Relaxed structures: ZrO2

One point defect at a time was put into strained ZrO2: Zr vacancy; Zr interstitial. The perfect cell has 24 atoms. Its lattice was held, and the atoms relaxed.

ZrO2 (P42/nmc), under -1.2% of biaxial strain in the (001) plane, relaxed in PBEsol (VASP):
{"group": "P4_2/nmc", "origin": 2, "cell": {"a": 3.544, "c": 5.204}, "sites": [["O", "4d", 0.25, 0.25, 0.454], ["Zr", "2b", 0.25, 0.75, 0.75]]}

A neutral Zr vacancy in ZrO2 (P42/nmc), under -1.2% of biaxial strain in the (001) plane, 24-atom cell, spin-polarized, relaxed in PBEsol (VASP):
{"group": "I-4m2", "cell": {"a": 7.088, "c": 10.409}, "sites": [["O", "8i", 0, 0.226, 0.8828], ["O", "8i", 0, 0.238, 0.3754], ["O", "8i", 0, 0.281, 0.6425], ["O", "8i", 0, 0.2816, 0.1327], ["Zr", "2a", 0, 0, 0], ["Zr", "4f", 0, 0.5, 0.5106], ["Zr", "8h", 0.2498, 0.2502, 0.75]]}

A neutral Zr interstitial in ZrO2 (P42/nmc), under -1.2% of biaxial strain in the (001) plane, 24-atom cell, relaxed in PBEsol (VASP):
{"group": "I-4m2", "cell": {"a": 7.088, "c": 10.409}, "sites": [["O", "8i", 0, 0.2463, 0.8691], ["O", "8i", 0, 0.2472, 0.3691], ["O", "8i", 0, 0.2548, 0.6218], ["O", "8i", 0, 0.2566, 0.1191], ["Zr", "2a", 0, 0, 0], ["Zr", "2c", 0, 0.5, 0.25], ["Zr", "2d", 0, 0.5, 0.75], ["Zr", "4e", 0, 0, 0.2595], ["Zr", "8g", 0.2356, 0.2356, 0.5]]}
